Relaxed structures: MgHgS2

Films of MgHgS2 with (11-20) faces were cut to different thicknesses. Each has the bulk's composition, and bare surfaces. Indices refer to the conventional cell of the ordered crystal (R3m). On the cubic axes of the simpler crystal in which Mg and Hg aren't told apart, (11-20) is of the type {110}. The in-plane lattice was held at the bulk's, and all atoms relaxed.

The (11-20) surface of MgHgS2 (R3m), 4.1 Å film, relaxed in PBE (VASP):
8
Lattice="7.1156 0 0 -2.4152 6.762 0 0 0 15.0728" pbc="T T F"
S 5.136 1.214 6.504
S 1.058 3.857 6.504
Hg 0.143 0.845 7.536
Hg -1.065 4.226 7.536
Mg 1.889 5.917 7.464
Mg 3.097 2.536 7.609
S 2.266 0.476 8.569
S 3.928 4.595 8.569

The (11-20) surface of MgHgS2 (R3m), 6.2 Å film, relaxed in PBE (VASP):
12
Lattice="7.1156 0 0 -2.4152 6.762 0 0 0 17.1456" pbc="T T F"
S 5.789 0.805 6.297
S 1.255 4.365 6.474
Hg -0.873 3.18 6.8
Mg 1.199 6.722 6.887
Hg 6.755 0.017 8.573
S 2.216 0.994 8.573
Mg 2.265 3.499 8.573
S 4.609 4.227 8.573
Hg -0.873 3.18 10.345
Mg 1.199 6.722 10.258
S 1.255 4.365 10.672
S 5.789 0.805 10.849

The (11-20) surface of MgHgS2 (R3m), 8.3 Å film, relaxed in PBE (VASP):
16
Lattice="7.1156 0 0 -2.4152 6.762 0 0 0 19.2184" pbc="T T F"
S 5.806 0.888 6.199
S 1.206 4.308 6.474
Hg -0.98 3.242 7.007
Mg 1.361 6.638 7.014
Hg 4.624 6.753 8.208
Mg 2.24 3.42 8.488
S 2.338 0.933 8.642
S 4.558 4.246 8.714
S 5.766 0.865 10.504
S 1.13 4.314 10.576
Mg 3.447 0.039 10.731
Hg 5.831 3.372 11.01
Mg 2.568 3.257 12.204
Hg -2.188 6.623 12.212
S 2.413 0.927 12.744
S 4.599 4.269 13.019
